Relaxed structures: NaScS2

In NaScS2, one S atom in 14 was replaced by As, Se or Br. All runs used one cell of 28 atoms, in which the atoms and the lattice relaxed.

NaScS2 (R-3m), relaxed in r2SCAN+D3(BJ)-ATM:
{"group": "R-3m", "cell": {"a": 3.743, "c": 19.536}, "sites": [["Na", "3a", 0, 0, 0], ["S", "6c", 0, 0, 0.2397], ["Sc", "3b", 0, 0, 0.5]]}

NaScS2 (R-3m), relaxed in HISS:
{"group": "R-3m", "cell": {"a": 3.752, "c": 19.736}, "sites": [["Na", "3a", 0, 0, 0], ["S", "6c", 0, 0, 0.2385], ["Sc", "3b", 0, 0, 0.5]]}

As substituting for S in NaScS2 (R-3m), 1 in 14, spin-polarized, relaxed in r2SCAN:
{"group": "R3", "cell": {"a": 9.953, "c": 19.924}, "sites": [["As", "3a", 0, 0, 0.755], ["Na", "3a", 0, 0, 0.0004], ["Na", "9b", 0.0492, 0.2453, 0.6639], ["Na", "9b", 0.1414, 0.7122, 0.0009], ["S", "3a", 0, 0, 0.2391], ["S", "9b", 0.0472, 0.238, 0.4285], ["S", "9b", 0.049, 0.2392, 0.906], ["S", "9b", 0.1435, 0.7148, 0.7616], ["S", "9b", 0.144, 0.7159, 0.2388], ["Sc", "3a", 0, 0, 0.5003], ["Sc", "9b", 0.0473, 0.2374, 0.1668], ["Sc", "9b", 0.1412, 0.715, 0.5019]]}

As substituting for S in NaScS2 (R-3m), 1 in 14, spin-polarized, relaxed in PBEsol:
{"group": "R3", "cell": {"a": 9.837, "c": 19.907}, "sites": [["As", "3a", 0, 0, 0.7557], ["Na", "3a", 0, 0, 0.0003], ["Na", "9b", 0.049, 0.2445, 0.6642], ["Na", "9b", 0.1411, 0.7121, 0.0009], ["S", "3a", 0, 0, 0.2389], ["S", "9b", 0.0472, 0.238, 0.4287], ["S", "9b", 0.049, 0.2396, 0.9058], ["S", "9b", 0.1439, 0.7151, 0.7618], ["S", "9b", 0.1439, 0.7156, 0.2384], ["Sc", "3a", 0, 0, 0.5003], ["Sc", "9b", 0.0476, 0.2376, 0.1668], ["Sc", "9b", 0.1419, 0.7149, 0.5016]]}

As substituting for S in NaScS2 (R-3m), 1 in 14, spin-polarized, relaxed in r2SCAN+D3(BJ)-ATM:
{"group": "R3", "cell": {"a": 9.907, "c": 19.772}, "sites": [["As", "3a", 0, 0, 0.7545], ["Na", "3a", 0, 0, 0.0004], ["Na", "9b", 0.0493, 0.2455, 0.664], ["Na", "9b", 0.1415, 0.7123, 0.0008], ["S", "3a", 0, 0, 0.2396], ["S", "9b", 0.0472, 0.238, 0.4279], ["S", "9b", 0.0491, 0.2393, 0.9066], ["S", "9b", 0.1434, 0.7149, 0.761], ["S", "9b", 0.144, 0.7158, 0.2394], ["Sc", "3a", 0, 0, 0.5003], ["Sc", "9b", 0.0473, 0.2374, 0.1668], ["Sc", "9b", 0.1413, 0.715, 0.5019]]}

Se substituting for S in NaScS2 (R-3m), 1 in 14, relaxed in r2SCAN:
{"group": "R3", "cell": {"a": 9.979, "c": 19.766}, "sites": [["Na", "3a", 0, 0, 0.0001], ["Na", "9b", 0.0494, 0.2451, 0.6651], ["Na", "9b", 0.1423, 0.7132, 0.0005], ["S", "3a", 0, 0, 0.2394], ["S", "9b", 0.0466, 0.2369, 0.4283], ["S", "9b", 0.0485, 0.2378, 0.9055], ["S", "9b", 0.143, 0.7131, 0.7614], ["S", "9b", 0.1439, 0.7157, 0.2394], ["Sc", "3a", 0, 0, 0.5004], ["Sc", "9b", 0.0468, 0.2374, 0.1669], ["Sc", "9b", 0.1398, 0.7153, 0.5009], ["Se", "3a", 0, 0, 0.7562]]}

Se substituting for S in NaScS2 (R-3m), 1 in 14, relaxed in PBEsol:
{"group": "R3", "cell": {"a": 9.876, "c": 19.722}, "sites": [["Na", "3a", 0, 0, 0.9999], ["Na", "9b", 0.0464, 0.8088, 0.6662], ["Na", "9b", 0.1374, 0.4212, 0.0017], ["S", "3a", 0, 0, 0.7608], ["S", "9b", 0.0464, 0.8096, 0.9049], ["S", "9b", 0.0492, 0.8108, 0.4276], ["S", "9b", 0.1429, 0.4297, 0.238], ["S", "9b", 0.1443, 0.429, 0.7616], ["Sc", "3a", 0, 0, 0.4996], ["Sc", "9b", 0.0487, 0.8064, 0.1657], ["Sc", "9b", 0.1428, 0.4293, 0.4998], ["Se", "3a", 0, 0, 0.2436]]}

Se substituting for S in NaScS2 (R-3m), 1 in 14, relaxed in r2SCAN+D3(BJ)-ATM:
{"group": "R3", "cell": {"a": 9.933, "c": 19.608}, "sites": [["Na", "3a", 0, 0, 0.9999], ["Na", "9b", 0.0466, 0.809, 0.6662], ["Na", "9b", 0.1375, 0.4213, 0.0016], ["S", "3a", 0, 0, 0.76], ["S", "9b", 0.0464, 0.8096, 0.9058], ["S", "9b", 0.0491, 0.8106, 0.4267], ["S", "9b", 0.143, 0.4297, 0.2389], ["S", "9b", 0.1442, 0.4289, 0.7607], ["Sc", "3a", 0, 0, 0.4996], ["Sc", "9b", 0.0487, 0.8065, 0.1658], ["Sc", "9b", 0.1428, 0.4293, 0.4998], ["Se", "3a", 0, 0, 0.2443]]}

Se substituting for S in NaScS2 (R-3m), 1 in 14, relaxed in HSE06:
{"group": "R3", "cell": {"a": 9.967, "c": 19.849}, "sites": [["Na", "3a", 0, 0, 0.9999], ["Na", "9b", 0.0464, 0.8089, 0.6661], ["Na", "9b", 0.1376, 0.4216, 0.0016], ["S", "3a", 0, 0, 0.7611], ["S", "9b", 0.0463, 0.8096, 0.9047], ["S", "9b", 0.0491, 0.8106, 0.4278], ["S", "9b", 0.143, 0.4298, 0.2378], ["S", "9b", 0.1441, 0.429, 0.7617], ["Sc", "3a", 0, 0, 0.4996], ["Sc", "9b", 0.0486, 0.8063, 0.1658], ["Sc", "9b", 0.1428, 0.4293, 0.4998], ["Se", "3a", 0, 0, 0.2434]]}

Se substituting for S in NaScS2 (R-3m), 1 in 14, relaxed in HISS:
{"group": "R3", "cell": {"a": 9.958, "c": 19.812}, "sites": [["Na", "3a", 0, 0, 0.9999], ["Na", "9b", 0.0464, 0.8089, 0.6661], ["Na", "9b", 0.1375, 0.4215, 0.0016], ["S", "3a", 0, 0, 0.7612], ["S", "9b", 0.0463, 0.8096, 0.9045], ["S", "9b", 0.0491, 0.8105, 0.4279], ["S", "9b", 0.1431, 0.4298, 0.2376], ["S", "9b", 0.144, 0.429, 0.7619], ["Sc", "3a", 0, 0, 0.4995], ["Sc", "9b", 0.0486, 0.8064, 0.1658], ["Sc", "9b", 0.1427, 0.4293, 0.4998], ["Se", "3a", 0, 0, 0.2433]]}

Br substituting for S in NaScS2 (R-3m), 1 in 14, relaxed in r2SCAN:
{"group": "R3", "cell": {"a": 9.974, "c": 19.762}, "sites": [["Br", "3a", 0, 0, 0.2472], ["Na", "3a", 0, 0, 0.9999], ["Na", "9b", 0.0476, 0.8114, 0.6663], ["Na", "9b", 0.1316, 0.4126, 0.0028], ["S", "3a", 0, 0, 0.7605], ["S", "9b", 0.0456, 0.8071, 0.9058], ["S", "9b", 0.0519, 0.8144, 0.425], ["S", "9b", 0.1434, 0.4276, 0.2389], ["S", "9b", 0.1471, 0.4318, 0.7624], ["Sc", "3a", 0, 0, 0.5004], ["Sc", "9b", 0.0515, 0.7962, 0.1626], ["Sc", "9b", 0.1411, 0.4308, 0.5001]]}

Br substituting for S in NaScS2 (R-3m), 1 in 14, relaxed in PBEsol:
{"group": "R3", "cell": {"a": 9.865, "c": 19.716}, "sites": [["Br", "3a", 0, 0, 0.7539], ["Na", "3a", 0, 0, 0.0003], ["Na", "9b", 0.0527, 0.2543, 0.6639], ["Na", "9b", 0.1447, 0.7143, 0.0003], ["S", "3a", 0, 0, 0.2392], ["S", "9b", 0.0488, 0.2348, 0.904], ["S", "9b", 0.0491, 0.2392, 0.4279], ["S", "9b", 0.1404, 0.7122, 0.7611], ["S", "9b", 0.1483, 0.7189, 0.2414], ["Sc", "3a", 0, 0, 0.4994], ["Sc", "9b", 0.0436, 0.2359, 0.1666], ["Sc", "9b", 0.1297, 0.7183, 0.504]]}

Br substituting for S in NaScS2 (R-3m), 1 in 14, relaxed in r2SCAN+D3(BJ)-ATM:
{"group": "R3", "cell": {"a": 9.928, "c": 19.598}, "sites": [["Br", "3a", 0, 0, 0.2476], ["Na", "3a", 0, 0, 0.9998], ["Na", "9b", 0.0478, 0.8115, 0.6664], ["Na", "9b", 0.1317, 0.4127, 0.0027], ["S", "3a", 0, 0, 0.7599], ["S", "9b", 0.0456, 0.8072, 0.9064], ["S", "9b", 0.0518, 0.8144, 0.4244], ["S", "9b", 0.1433, 0.4276, 0.2395], ["S", "9b", 0.1472, 0.4318, 0.7619], ["Sc", "3a", 0, 0, 0.5004], ["Sc", "9b", 0.0515, 0.7965, 0.1627], ["Sc", "9b", 0.1412, 0.4308, 0.5001]]}
